Cu4Zn2Si2Se5S3 (P1)

Cu4Zn2Si2Se5S3 was modelled from Cu2ZnSiS4 (Pmn21) by replacing 62.5% of the S by Se in an ordered pattern.

How was it computed?
Structure relaxed by HSE06 in our DFT code. Also run on that structure: r2SCAN+rVV10+SOC (our DFT code). Relaxed separately: r2SCAN (our DFT code).

Computing times, on virtual CPUs of a shared AMD EPYC server
Method | k-points | One run
HSE06 (our DFT code) | 2×3×3 | 77 s on 2 CPUs
r2SCAN (our DFT code) | 3×4×4 | 2.8 min on 1 CPU
r2SCAN+rVV10+SOC (our DFT code) | 3×4×4 | 1.8 min on 6 CPUs
TM (VASP) | 3×4×4 | not given
DD-RSH-CAM (VASP) | 2×2×2 | not given
One run is the wall time to compute the 16-atom cell from scratch, at fixed geometry with those k-points, plus any analysis of its bands, orbitals and charges, which differs between methods. One run of DD-RSH-CAM (VASP) leaves out the run for its permittivity. Semilocal runs correct the energies, forces and stresses of HSE06 (our DFT code) for a coarse k-mesh, and a single run's time leaves them out.

The formation energy's elemental references include the S8 molecule. The HSE06 k-mesh is coarse, which can put its gap about 0.05 eV off.

What does the calculation predict?
Method | Band gap (eV) | Formation energy (eV/atom) | Volume per atom (Å³) | Harmonic-mean electron mass (m_e)
HSE06 | 2.09 | −0.610 | 20.29 | n/a
r2SCAN | 1.27 | −0.564 | 19.88 | 0.181
r2SCAN+rVV10+SOC | 1.21 | n/a | n/a | 0.176

In HSE06 the gap is direct. The hybrid DD-RSH-CAM in the program VASP disagrees on the band gap, giving 2.64 eV.

What is known of its stability?
At 0 K, HSE06 finds no imaginary vibration at the zone centre.

Where are the atoms?
The crystal is triclinic (P1). Its primitive cell in POSCAR format:
Cu4Zn2Si2Se5S3
1.0
7.6238 -0.0126 -0.0084
-0.0109 6.7283 -0.0029
-0.007 -0.0029 6.3285
Si Se S Cu Zn
2 5 3 4 2
Direct
0.999 0.3297 0.9988
0.5065 0.6751 0.4997
0.9968 0.6479 0.1209
0.5048 0.357 0.6225
0.24 0.1674 0.1254
0.2624 0.8363 0.6243
0.7598 0.1615 0.1236
0.9964 0.3245 0.6583
0.5037 0.6807 0.1592
0.736 0.828 0.618
0.261 0.8202 0.0062
0.2398 0.1854 0.5074
0.7387 0.8205 0.9816
0.7602 0.1591 0.5091
0.9936 0.6451 0.5126
0.5014 0.3616 0.0129